Relaxed structures: SrZrSe3

Films of SrZrSe3 with (010) faces were cut to different thicknesses. Each has the bulk's composition, and bare surfaces. The in-plane lattice was held at the bulk's, and all atoms relaxed.

SrZrSe3 (Pnma), relaxed in HSE06:
{"group": "Pnma", "cell": {"a": 9.014, "b": 3.977, "c": 14.548}, "sites": [["Se", "4c", 0.0167, 0.75, 0.3933], ["Se", "4c", 0.1612, 0.75, 0.986], ["Se", "4c", 0.2112, 0.25, 0.2178], ["Sr", "4c", 0.0578, 0.25, 0.8213], ["Zr", "4c", 0.1709, 0.75, 0.5564]]}

The (010) surface of SrZrSe3 (Pnma), 3.9 Å film, relaxed in HSE06:
20
Lattice="14.5589 0 0 0 9.0105 0 0 0 14.9637" pbc="T T F"
Se 0.62 1.142 5.855
Se 6.659 5.648 5.855
Se 10.004 2.211 5.99
Se 11.834 6.716 5.99
Se 5.945 0.961 6.483
Se 1.335 5.467 6.483
Sr 12.402 0.596 7.005
Sr 9.436 5.101 7.005
Zr 0.966 3.056 7.399
Zr 6.314 7.561 7.399
Zr 8.245 1.45 7.564
Zr 13.593 5.955 7.564
Sr 5.123 3.909 7.959
Sr 2.157 8.414 7.959
Se 13.224 3.544 8.48
Se 8.614 8.049 8.48
Se 2.725 2.295 8.973
Se 4.555 6.8 8.973
Se 7.899 3.363 9.108
Se 13.939 7.868 9.108

The (010) surface of SrZrSe3 (Pnma), 3.9 Å film, relaxed in PBEsol:
20
Lattice="14.4124 0 0 0 8.7834 0 0 0 14.9637" pbc="T T F"
Se 0.667 1.066 5.89
Se 9.884 2.19 5.884
Se 6.539 5.458 5.89
Se 11.735 6.581 5.884
Se 5.823 0.95 6.534
Se 1.383 5.342 6.534
Sr 12.264 0.632 6.944
Sr 9.354 5.023 6.944
Zr 8.17 1.434 7.504
Zr 0.963 2.957 7.459
Zr 13.449 5.826 7.504
Zr 6.243 7.349 7.459
Sr 5.058 3.76 8.02
Sr 2.148 8.152 8.02
Se 13.029 3.442 8.43
Se 8.589 7.834 8.43
Se 2.678 2.202 9.08
Se 7.873 3.326 9.074
Se 4.528 6.594 9.08
Se 13.745 7.717 9.074

The (010) surface of SrZrSe3 (Pnma), 3.9 Å film, relaxed in r2SCAN:
20
Lattice="14.5742 0 0 0 9.0272 0 0 0 14.9637" pbc="T T F"
Se 0.605 1.137 5.855
Se 6.682 5.65 5.855
Se 10.011 2.228 5.989
Se 11.85 6.742 5.989
Se 5.931 0.958 6.494
Se 1.356 5.472 6.494
Sr 12.399 0.604 7.023
Sr 9.462 5.117 7.023
Zr 0.959 3.054 7.402
Zr 6.328 7.568 7.402
Zr 8.246 1.459 7.561
Zr 13.616 5.973 7.561
Sr 5.112 3.91 7.941
Sr 2.175 8.423 7.941
Se 13.218 3.555 8.47
Se 8.644 8.069 8.47
Se 2.724 2.285 8.975
Se 4.563 6.799 8.975
Se 7.892 3.377 9.109
Se 13.969 7.89 9.109

The (010) surface of SrZrSe3 (Pnma), 5.9 Å film, relaxed in HSE06:
30
Lattice="14.5589 0 0 0 9.0105 0 0 0 16.9274" pbc="T T F"
Se 5.376 1.295 5.257
Se 1.904 5.8 5.257
Se 9.6 2.443 5.995
Se 12.238 6.948 5.995
Sr 4.459 4.194 6.289
Sr 2.82 8.699 6.289
Se 0.027 1.163 6.418
Se 7.252 5.668 6.418
Zr 7.532 1.334 6.603
Zr 14.306 5.839 6.603
Se 3.216 2.259 8.464
Zr 0.693 2.351 8.464
Se 6.617 2.822 8.464
Se 13.358 4.183 8.464
Sr 9.387 4.294 8.464
Se 4.063 6.764 8.464
Zr 6.586 6.856 8.464
Se 0.662 7.327 8.464
Se 8.481 8.688 8.464
Sr 12.451 8.799 8.464
Zr 7.532 1.334 10.324
Zr 14.306 5.839 10.324
Se 0.027 1.163 10.509
Se 7.252 5.668 10.509
Sr 4.459 4.194 10.639
Sr 2.82 8.699 10.639
Se 9.6 2.443 10.933
Se 12.238 6.948 10.933
Se 5.376 1.295 11.67
Se 1.904 5.8 11.67

The (010) surface of SrZrSe3 (Pnma), 5.9 Å film, relaxed in PBEsol:
30
Lattice="14.4124 0 0 0 8.7834 0 0 0 16.9274" pbc="T T F"
Se 5.515 1.094 5.522
Se 1.691 5.486 5.522
Se 10.004 2.335 6.292
Se 11.614 6.726 6.292
Sr 4.459 4.006 6.381
Sr 2.747 8.398 6.381
Se 0.055 1.164 6.483
Se 7.151 5.555 6.483
Zr 7.776 1.357 6.692
Zr 13.843 5.749 6.692
Sr 11.93 0.193 8.464
Se 3.3 2.054 8.464
Zr 0.773 2.433 8.464
Se 6.794 2.862 8.464
Se 13.038 3.994 8.464
Sr 9.689 4.584 8.464
Se 3.906 6.445 8.464
Zr 6.433 6.824 8.464
Se 0.412 7.254 8.464
Se 8.58 8.386 8.464
Zr 7.776 1.357 10.236
Zr 13.843 5.749 10.236
Se 0.055 1.164 10.444
Se 7.151 5.555 10.444
Sr 4.459 4.006 10.546
Sr 2.747 8.398 10.546
Se 10.004 2.335 10.636
Se 11.614 6.726 10.636
Se 5.515 1.094 11.406
Se 1.691 5.486 11.406

The (010) surface of SrZrSe3 (Pnma), 5.9 Å film, relaxed in r2SCAN:
30
Lattice="14.5742 0 0 0 9.0272 0 0 0 16.9274" pbc="T T F"
Se 5.454 1.265 5.315
Se 1.833 5.779 5.315
Se 9.785 2.425 6.083
Se 12.076 6.938 6.083
Sr 4.47 4.178 6.304
Sr 2.817 8.692 6.304
Se 0.034 1.164 6.427
Se 7.253 5.678 6.427
Zr 7.65 1.356 6.623
Zr 14.211 5.87 6.623
Se 3.241 2.235 8.464
Zr 0.705 2.383 8.464
Se 6.721 2.857 8.464
Se 13.32 4.165 8.464
Sr 9.541 4.415 8.464
Se 4.046 6.748 8.464
Zr 6.583 6.897 8.464
Se 0.566 7.371 8.464
Se 8.541 8.678 8.464
Sr 12.32 8.928 8.464
Zr 7.65 1.356 10.305
Zr 14.211 5.87 10.305
Se 0.034 1.164 10.5
Se 7.253 5.678 10.5
Sr 4.47 4.178 10.624
Sr 2.817 8.692 10.624
Se 9.785 2.425 10.844
Se 12.076 6.938 10.844
Se 5.454 1.265 11.613
Se 1.833 5.779 11.613

The (010) surface of SrZrSe3 (Pnma), 7.9 Å film, relaxed in HSE06:
40
Lattice="14.5589 0 0 0 9.0105 0 0 0 18.891" pbc="T T F"
Se 10.003 2.536 6.009
Se 11.835 7.041 6.009
Se 5.795 0.398 6.225
Se 1.485 4.903 6.225
Se 0.181 1.28 6.338
Se 7.098 5.785 6.338
Sr 4.585 4.161 6.902
Sr 2.695 8.666 6.902
Zr 7.957 1.537 7.034
Zr 13.881 6.043 7.034
Sr 11.956 0.665 7.683
Sr 9.882 5.171 7.683
Zr 0.838 2.943 8.08
Zr 6.441 7.448 8.08
Se 12.985 4.226 8.496
Se 8.854 8.731 8.496
Se 3.218 2.111 8.62
Se 4.061 6.616 8.62
Se 7.046 3.068 8.802
Se 0.234 7.574 8.802
Se 14.325 1.437 10.089
Se 7.513 5.942 10.089
Se 10.498 2.394 10.271
Se 11.341 6.899 10.271
Se 5.705 0.279 10.395
Se 1.574 4.784 10.395
Zr 8.118 1.562 10.811
Zr 13.72 6.068 10.811
Sr 4.677 3.84 11.208
Sr 2.602 8.345 11.208
Zr 0.678 2.968 11.857
Zr 6.602 7.473 11.857
Sr 11.864 0.344 11.989
Sr 9.974 4.849 11.989
Se 7.461 3.226 12.553
Se 14.377 7.731 12.553
Se 13.074 4.108 12.667
Se 8.764 8.613 12.667
Se 2.724 1.969 12.882
Se 4.556 6.474 12.882

The (010) surface of SrZrSe3 (Pnma), 7.9 Å film, relaxed in PBEsol:
40
Lattice="14.4124 0 0 0 8.7834 0 0 0 18.891" pbc="T T F"
Se 9.931 2.544 6.068
Se 11.688 6.936 6.068
Se 5.687 0.429 6.268
Se 1.519 4.82 6.268
Se 0.178 1.18 6.362
Se 7.028 5.571 6.362
Sr 4.553 3.926 6.904
Sr 2.653 8.317 6.904
Zr 7.865 1.557 7.063
Zr 13.753 5.948 7.063
Sr 11.811 0.716 7.76
Sr 9.807 5.107 7.76
Zr 0.836 2.863 8.088
Zr 6.371 7.255 8.088
Se 12.841 4.125 8.497
Se 8.778 8.516 8.497
Se 3.171 1.949 8.676
Se 4.036 6.341 8.676
Se 6.901 3.012 8.859
Se 0.305 7.403 8.859
Se 14.107 1.38 10.032
Se 7.511 5.772 10.032
Se 10.377 2.442 10.215
Se 11.242 6.834 10.215
Se 5.635 0.267 10.394
Se 1.571 4.659 10.394
Zr 8.042 1.529 10.803
Zr 13.577 5.92 10.803
Sr 4.605 3.676 11.131
Sr 2.601 8.068 11.131
Zr 0.659 2.835 11.828
Zr 6.547 7.227 11.828
Sr 11.76 0.466 11.987
Sr 9.859 4.858 11.987
Se 7.384 3.212 12.529
Se 14.235 7.604 12.529
Se 12.894 3.963 12.624
Se 8.725 8.355 12.624
Se 2.725 1.847 12.823
Se 4.481 6.239 12.823

The (010) surface of SrZrSe3 (Pnma), 7.9 Å film, relaxed in r2SCAN:
40
Lattice="14.5742 0 0 0 9.0272 0 0 0 18.891" pbc="T T F"
Se 10.015 2.572 6.024
Se 11.846 7.085 6.024
Se 5.787 0.402 6.217
Se 1.5 4.916 6.217
Se 0.171 1.265 6.319
Se 7.116 5.779 6.319
Sr 4.597 4.134 6.888
Sr 2.69 8.648 6.888
Zr 7.958 1.556 7.028
Zr 13.904 6.069 7.028
Sr 11.955 0.695 7.704
Sr 9.906 5.208 7.704
Zr 0.83 2.938 8.058
Zr 6.457 7.451 8.058
Se 12.992 4.237 8.469
Se 8.869 8.751 8.469
Se 3.207 2.087 8.613
Se 4.08 6.601 8.613
Se 7.025 3.068 8.814
Se 0.262 7.582 8.814
Se 14.312 1.445 10.077
Se 7.549 5.959 10.077
Se 10.494 2.426 10.278
Se 11.367 6.94 10.278
Se 5.705 0.276 10.422
Se 1.582 4.79 10.422
Zr 8.117 1.576 10.833
Zr 13.744 6.089 10.833
Sr 4.668 3.819 11.187
Sr 2.619 8.333 11.187
Zr 0.671 2.958 11.863
Zr 6.616 7.472 11.863
Sr 11.884 0.379 12.003
Sr 9.977 4.893 12.003
Se 7.458 3.249 12.572
Se 14.403 7.762 12.572
Se 13.075 4.112 12.674
Se 8.787 8.625 12.674
Se 2.728 1.942 12.867
Se 4.559 6.455 12.867
